Relaxed structures: W2Mo2GeSi7

One point defect at a time was put into W2Mo2GeSi7: Si vacancy (site 1 of 7); Si vacancy (site 7 of 7); Ge-on-Mo antisite (site 2 of 2). The perfect cell has 24 atoms. Its lattice was held, and the atoms relaxed.

A neutral Si vacancy (site 1 of 7) in W2Mo2GeSi7 (Pm), 24-atom cell, relaxed in PBEsol (Quantum ESPRESSO):
23
Lattice="-4.5365 4.5368 -0.0067 -4.5365 -4.5368 -0.0067 4.5197 0 7.8713" pbc="T T T"
W -9.017 0 0.044
W -4.581 0 0.043
Si -3.395 -2.225 0.604
Si -3.395 2.225 0.604
Si -2.238 0 1.204
Si -6.812 0 1.292
W -5.671 -2.266 1.965
W -5.671 2.266 1.965
Si -4.518 0 2.602
Si -0.019 0 2.632
Si -3.407 -2.261 3.283
Si -3.407 2.261 3.283
Mo -6.808 0 3.824
Mo -2.268 0 3.913
Si -1.188 -2.28 4.606
Si -1.188 2.28 4.606
Ge -4.66 0 5.314
Ge 0.116 0 5.312
Mo -3.416 -2.217 5.889
Mo -3.416 2.217 5.889
Si -2.26 0 6.546
Si -1.162 -2.352 7.2
Si -1.162 2.352 7.2

A neutral Si vacancy (site 7 of 7) in W2Mo2GeSi7 (Pm), 24-atom cell, relaxed in PBEsol (Quantum ESPRESSO):
23
Lattice="-4.5365 4.5368 -0.0067 -4.5365 -4.5368 -0.0067 4.5197 0 7.8713" pbc="T T T"
W -4.559 0.043 0.007
W -4.559 4.494 0.007
Si -3.367 2.268 0.631
Si -2.296 -0.093 1.317
Si -6.832 0.093 1.311
W -5.605 2.268 1.989
W -1.18 2.268 1.989
Si -4.535 -0.048 2.558
Si 0.002 0.048 2.565
Si -3.365 -2.268 3.151
Si -3.416 2.268 3.279
Mo -6.817 -0.002 3.907
Mo -2.28 0.002 3.913
Si -1.182 -2.268 4.597
Si -1.157 2.268 4.574
Ge -4.549 -0.005 5.224
Ge -0.012 0.005 5.231
Mo -3.388 -2.268 5.909
Mo -3.394 2.268 5.853
Si -2.319 0.032 6.616
Si 2.217 -0.032 6.623
Si -1.185 2.268 7.248
Si -1.042 -2.268 7.27

A neutral Ge-on-Mo antisite (site 2 of 2) in W2Mo2GeSi7 (Pm), 24-atom cell, relaxed in PBEsol (Quantum ESPRESSO):
24
Lattice="-4.5365 4.5368 -0.0067 -4.5365 -4.5368 -0.0067 4.5197 0 7.8713" pbc="T T T"
W -4.545 0.009 0.022
W -0.009 -0.009 0.029
Si -3.396 -2.268 0.637
Si -3.431 2.268 0.712
Si -6.814 0.004 1.314
Si -2.278 -0.004 1.321
W -1.142 -2.268 1.969
W -1.141 2.268 1.96
Si -4.545 0.004 2.596
Si -0.008 -0.004 2.602
Si -3.394 -2.268 3.204
Si -3.407 2.268 3.286
Mo -2.286 -4.521 3.897
Mo -2.286 -0.016 3.897
Si -1.114 -2.268 4.508
Si -1.214 2.268 4.547
Ge -4.566 0.037 5.227
Ge -0.03 -0.037 5.234
Ge -3.346 -2.268 5.888
Mo -3.387 2.268 5.91
Si 2.252 -0.073 6.594
Si -2.284 0.073 6.587
Si -1.091 -2.268 7.229
Si -1.163 2.268 7.26
